Computed properties of Sb4As3I3 (C2/m)

Sb4As3I3 was modelled from Bi4As3Br3 (C2/m; itself made from Bi2Se3 by substitution) by replacing Bi by Sb, then replacing Br by I.

How was it computed?
The geometry is from PBE (VASP, 370 eV cutoff) under symmetry constraints. Values from the machine-learned potential PET-OMat-S follow a separate relaxation.

Computing times, on virtual CPUs of a shared server
Method | k-points | One run
PBE (VASP) | 8×5×8 | 3.5 min on 2 CPUs
SCAN (VASP) | 8×5×8 | 3.6 min on 8 CPUs
PET-OMat-S | n/a | under 1 s on 1 CPU
One run is the wall time to compute the 10-atom cell from scratch, at fixed geometry with those k-points, plus any analysis of its bands, orbitals and charges, which differs between methods.

A machine-learned potential finds that this structure, once disturbed, distorts and gains at least 86 meV per atom. The density of states is a broadened average over interpolated bands, and can be 20% or more from the value at the Fermi level itself. The formation energy's elemental references include the I2 molecule.

What does the calculation predict?
Property | PBE | PET-OMat-S
Formation energy (eV/atom) | 0.020 | 0.034
Volume per atom (Å³) | 32.35 | 32.37
Bulk modulus (GPa) | n/a | 28
Density of states at E_F (states/eV per atom) | 0.43 | n/a

It has no band gap in PBE, and the states at the Fermi level are mainly As p, Sb p and I p.

What is known of its stability?
At 0 K, PET-OMat-S finds it unstable, with imaginary vibration at the zone centre (down to 45i cm⁻¹).

Where are the atoms?
The crystal is monoclinic (C2/m). Its primitive cell in POSCAR format:
Sb4As3I3
1.0
0 4.1054 0
-1.3704 0 6.5802
12.1072 -2.0527 -0.6301
As I Sb
3 3 4
Direct
0 0 0
0.2292 0.3826 0.4583
0.7708 0.6174 0.5417
0.3346 0.08 0.6692
0.5 0.5 0
0.6654 0.92 0.3308
0.5782 0.1792 0.1564
0.8695 0.5021 0.7389
0.1305 0.4979 0.2611
0.4218 0.8208 0.8436